Relaxed structures: MgZn3Se4

In MgZn3Se4, every Mg atom was replaced by Be, Ca or Cd. Each began in the structure of MgZn3Se4, and the atoms and the lattice relaxed within its symmetry.

MgZn3Se4 (Pm), relaxed in vdW-DF2 (VASP):
{"group": "Pm", "cell": {"a": 6.888, "b": 4.194, "c": 7.26, "beta": 90.02}, "sites": [["Mg", "1b", 0.5001, 0.5, 0.1675], ["Se", "1a", 0.1273, 0, 0.6672], ["Se", "1a", 0.6282, 0, 0.3377], ["Se", "1b", 0.1195, 0.5, 0.1664], ["Se", "1b", 0.6268, 0.5, 0.8286], ["Zn", "1a", 0.5011, 0, 0.6655], ["Zn", "1a", 0.9985, 0, 0.3356], ["Zn", "1b", 0.9984, 0.5, 0.8314]]}

BeZn3Se4 (Pm), relaxed in r2SCAN (our DFT code):
{"group": "Pm", "cell": {"a": 6.432, "b": 3.905, "c": 6.784, "beta": 90.03}, "sites": [["Be", "1b", 0.5004, 0.5, 0.8345], ["Se", "1a", 0.1202, 0, 0.3355], ["Se", "1a", 0.6148, 0, 0.6841], ["Se", "1b", 0.15, 0.5, 0.8316], ["Se", "1b", 0.6191, 0.5, 0.147], ["Zn", "1a", 0.5, 0, 0.3346], ["Zn", "1a", 0.9967, 0, 0.6734], ["Zn", "1b", 0.9987, 0.5, 0.1594]]}

BeZn3Se4 (Pm), relaxed in PBEsol (our DFT code):
{"group": "Pm", "cell": {"a": 6.393, "b": 3.881, "c": 6.741, "beta": 90.03}, "sites": [["Be", "1b", 0.5009, 0.5, 0.8338], ["Se", "1a", 0.1202, 0, 0.3358], ["Se", "1a", 0.6142, 0, 0.6847], ["Se", "1b", 0.1506, 0.5, 0.8313], ["Se", "1b", 0.619, 0.5, 0.1466], ["Zn", "1a", 0.5003, 0, 0.3347], ["Zn", "1a", 0.9962, 0, 0.6738], ["Zn", "1b", 0.9987, 0.5, 0.1592]]}

BeZn3Se4 (Pm), relaxed in vdW-DF2 (VASP):
{"group": "Pm", "cell": {"a": 6.667, "b": 4.041, "c": 7.025, "beta": 90.08}, "sites": [["Be", "1b", 0.4996, 0.5, 0.836], ["Se", "1a", 0.1191, 0, 0.3354], ["Se", "1a", 0.6132, 0, 0.6874], ["Se", "1b", 0.1546, 0.5, 0.8313], ["Se", "1b", 0.6183, 0.5, 0.1431], ["Zn", "1a", 0.4995, 0, 0.3346], ["Zn", "1a", 0.9966, 0, 0.6741], ["Zn", "1b", 0.999, 0.5, 0.1581]]}

CaZn3Se4 (Pm), relaxed in r2SCAN (our DFT code):
{"group": "Pm", "cell": {"a": 6.756, "b": 4.117, "c": 7.349, "beta": 90.52}, "sites": [["Ca", "1b", 0.5011, 0.5, 0.1625], ["Se", "1a", 0.1338, 0, 0.6665], ["Se", "1a", 0.6419, 0, 0.3696], ["Se", "1b", 0.083, 0.5, 0.1613], ["Se", "1b", 0.637, 0.5, 0.8072], ["Zn", "1a", 0.5024, 0, 0.6694], ["Zn", "1a", 0.9997, 0, 0.3422], ["Zn", "1b", 0.0011, 0.5, 0.8215]]}

CaZn3Se4 (Pm), relaxed in PBEsol (our DFT code):
{"group": "Pm", "cell": {"a": 6.716, "b": 4.084, "c": 7.299, "beta": 90.57}, "sites": [["Ca", "1b", 0.5, 0.5, 0.1628], ["Se", "1a", 0.1338, 0, 0.6658], ["Se", "1a", 0.6424, 0, 0.3702], ["Se", "1b", 0.0821, 0.5, 0.1604], ["Se", "1b", 0.6374, 0.5, 0.8078], ["Zn", "1a", 0.0006, 0, 0.3417], ["Zn", "1a", 0.5019, 0, 0.6704], ["Zn", "1b", 0.0017, 0.5, 0.8209]]}

CaZn3Se4 (Pm), relaxed in vdW-DF2 (VASP):
{"group": "Pm", "cell": {"a": 7.029, "b": 4.279, "c": 7.563, "beta": 90.35}, "sites": [["Ca", "1b", 0.4989, 0.5, 0.1647], ["Se", "1a", 0.134, 0, 0.6666], ["Se", "1a", 0.6395, 0, 0.3625], ["Se", "1b", 0.0905, 0.5, 0.1628], ["Se", "1b", 0.6352, 0.5, 0.812], ["Zn", "1a", 0.5043, 0, 0.6677], ["Zn", "1a", 0.998, 0, 0.3412], ["Zn", "1b", 0.9996, 0.5, 0.8225]]}

CdZn3Se4 (Pm), relaxed in r2SCAN (our DFT code):
{"group": "Pm", "cell": {"a": 6.704, "b": 4.069, "c": 7.093, "beta": 90.07}, "sites": [["Cd", "1b", 0.4959, 0.5, 0.1637], ["Se", "1a", 0.1306, 0, 0.6678], ["Se", "1a", 0.6369, 0, 0.3518], ["Se", "1b", 0.1031, 0.5, 0.1646], ["Se", "1b", 0.6321, 0.5, 0.8173], ["Zn", "1a", 0.0014, 0, 0.339], ["Zn", "1a", 0.4996, 0, 0.668], ["Zn", "1b", 0.0003, 0.5, 0.8278]]}

CdZn3Se4 (Pm), relaxed in vdW-DF2 (VASP):
{"group": "Pm", "cell": {"a": 6.987, "b": 4.233, "c": 7.371, "beta": 90.03}, "sites": [["Cd", "1b", 0.4959, 0.5, 0.1647], ["Se", "1a", 0.1309, 0, 0.6676], ["Se", "1a", 0.6368, 0, 0.3511], ["Se", "1b", 0.1044, 0.5, 0.1647], ["Se", "1b", 0.6317, 0.5, 0.8182], ["Zn", "1a", 0.0008, 0, 0.3385], ["Zn", "1a", 0.5, 0, 0.6676], ["Zn", "1b", 0.9995, 0.5, 0.8277]]}

CdZn3Se4 (Pm), relaxed in PBEsol+D3(BJ) (SIESTA):
{"group": "Pm", "cell": {"a": 6.626, "b": 4.038, "c": 7.037, "beta": 90.1}, "sites": [["Cd", "1b", 0.4953, 0.5, 0.164], ["Se", "1a", 0.13, 0, 0.6681], ["Se", "1a", 0.6362, 0, 0.3503], ["Se", "1b", 0.1027, 0.5, 0.1638], ["Se", "1b", 0.6311, 0.5, 0.819], ["Zn", "1a", 0.0037, 0, 0.3394], ["Zn", "1a", 0.5001, 0, 0.6683], ["Zn", "1b", 0.0008, 0.5, 0.8271]]}

CdZn3Se4 (Pm), held on the lattice of MgZn3Se4, relaxed in r2SCAN (our DFT code):
{"group": "Pm", "cell": {"a": 6.642, "b": 4.048, "c": 7.03, "beta": 90.03}, "sites": [["Cd", "1b", 0.4959, 0.5, 0.1634], ["Se", "1a", 0.1305, 0, 0.6684], ["Se", "1a", 0.6369, 0, 0.3514], ["Se", "1b", 0.1024, 0.5, 0.1649], ["Se", "1b", 0.6322, 0.5, 0.8164], ["Zn", "1a", 0.0021, 0, 0.3393], ["Zn", "1a", 0.4994, 0, 0.6684], ["Zn", "1b", 0.0006, 0.5, 0.8278]]}

CdZn3Se4 (Pm), held on the lattice of MgZn3Se4, relaxed in PBEsol (our DFT code):
{"group": "Pm", "cell": {"a": 6.61, "b": 4.026, "c": 6.999, "beta": 90.04}, "sites": [["Cd", "1b", 0.4961, 0.5, 0.1634], ["Se", "1a", 0.1301, 0, 0.6683], ["Se", "1a", 0.6368, 0, 0.3512], ["Se", "1b", 0.1031, 0.5, 0.1647], ["Se", "1b", 0.6319, 0.5, 0.8168], ["Zn", "1a", 0.0026, 0, 0.3391], ["Zn", "1a", 0.4989, 0, 0.6685], ["Zn", "1b", 0.0006, 0.5, 0.8279]]}

CdZn3Se4 (Pm), held on the lattice of MgZn3Se4, relaxed in vdW-DF2 (VASP):
{"group": "Pm", "cell": {"a": 6.888, "b": 4.195, "c": 7.26, "beta": 90.02}, "sites": [["Cd", "1b", 0.4959, 0.5, 0.164], ["Se", "1a", 0.1308, 0, 0.6687], ["Se", "1a", 0.637, 0, 0.3505], ["Se", "1b", 0.1037, 0.5, 0.1653], ["Se", "1b", 0.632, 0.5, 0.8166], ["Zn", "1a", 0.0017, 0, 0.339], ["Zn", "1a", 0.4993, 0, 0.6679], ["Zn", "1b", 0.9998, 0.5, 0.8279]]}
